Relaxed structures: Hf2PdAl3

In Hf2PdAl3, one Pd atom in 4 was replaced by Co, Ag or Au. All runs used one cell of 24 atoms, in which the atoms and the lattice relaxed.

Hf2PdAl3 (R-3m), relaxed in PBE (Quantum ESPRESSO):
{"group": "R-3m", "cell": {"a": 5.32, "c": 12.61}, "sites": [["Al", "9e", 0, 0.5, 0], ["Hf", "6c", 0, 0, 0.1258], ["Pd", "3b", 0, 0, 0.5]]}

Co substituting for Pd in Hf2PdAl3 (R-3m), 1 in 4, relaxed in PBE (Quantum ESPRESSO):
{"group": "R-3m", "cell": {"a": 10.592, "c": 12.552}, "sites": [["Al", "18f", 0, 0.2507, 0], ["Al", "18h", 0.0822, 0.1645, 0.6627], ["Co", "3b", 0, 0, 0.5], ["Hf", "6c", 0, 0, 0.1267], ["Hf", "18h", 0.0047, 0.5023, 0.1268], ["Pd", "9d", 0, 0.5, 0.5]]}

Ag substituting for Pd in Hf2PdAl3 (R-3m), 1 in 4, relaxed in PBE (Quantum ESPRESSO):
{"group": "R-3m", "cell": {"a": 10.654, "c": 12.671}, "sites": [["Ag", "3b", 0, 0, 0.5], ["Al", "18f", 0, 0.2497, 0], ["Al", "18h", 0.084, 0.1679, 0.6698], ["Hf", "6c", 0, 0, 0.1248], ["Hf", "18h", 0.0008, 0.5004, 0.8751], ["Pd", "9d", 0, 0.5, 0.5]]}

Au substituting for Pd in Hf2PdAl3 (R-3m), 1 in 4, relaxed in PBE (Quantum ESPRESSO):
{"group": "R-3m", "cell": {"a": 10.643, "c": 12.67}, "sites": [["Al", "18f", 0, 0.2501, 0], ["Al", "18h", 0.0837, 0.1675, 0.6701], ["Au", "3b", 0, 0, 0.5], ["Hf", "6c", 0, 0, 0.1245], ["Hf", "18h", 0.0002, 0.5001, 0.8751], ["Pd", "9d", 0, 0.5, 0.5]]}
